Computed properties of Ba3Hf2TiO9 (P-3m1)

This crystal was modelled from BaTiO3 (R3m) by replacing 66.7% of the Ti by Hf in an ordered pattern.

Structure relaxed by PBEsol in the program VASP. Also run on that structure: the hybrid HSE06 (VASP) and local-orbital PBE+U (SIESTA; U = 2.5 eV on Ti 3d). Relaxed separately: the machine-learned potential MACE-MPA-0+D3(BJ).

Computing times, on virtual CPUs of a shared server
Method | k-points | One run
PBEsol (VASP) | 5×5×4 | not given
PBE+U (SIESTA) | 5×5×4 | 95 s on 4 CPUs
SCAN (VASP) | 5×5×4 | not given
HSE06 (VASP) | 3×3×2 | not given
MACE-MPA-0+D3(BJ) | n/a | under 1 s on 1 CPU
One run is the wall time to compute the 15-atom cell from scratch, at fixed geometry with those k-points, plus any analysis of its bands, orbitals and charges, which differs between methods.

Property | Method and value
Band gap (eV) | PBEsol gives 2.59, HSE06 gives 4.13, PBE+U gives 2.84
Formation energy (eV/atom) | PBEsol gives −3.396, MACE-MPA-0+D3(BJ) gives −3.516
Volume per atom (Å³) | PBEsol gives 13.74, MACE-MPA-0+D3(BJ) gives 14.02
Bulk modulus (GPa) | MACE-MPA-0+D3(BJ) gives 166
Harmonic-mean electron mass (m_e) | PBEsol gives 0.645, PBE+U gives 0.637

In PBEsol the gap is indirect; the valence edge is mainly O p; the conduction edge is mainly Ti d and Hf d.

At 0 K, MACE-MPA-0+D3(BJ) finds no imaginary vibration in a supercell of 60 atoms. Its PBEsol energy of mixing from BaTiO3 and BaHfO3 in the R3m structure is +4 meV/atom.

Trigonal, P-3m1 (No. 164), with a = 5.791 Å, c = 7.097 Å
O 6i (0.3246, 0.1623, 0.161), 3f (0, 1/2, 1/2)
Hf 2d (2/3, 1/3, 0.329)
Ti 1a (0, 0, 0)
Ba 2d (1/3, 2/3, 0.164), 1b (0, 0, 1/2)

Hf has 6 O at 2.07 to 2.09 Å; Ti has 6 O at 1.99 Å.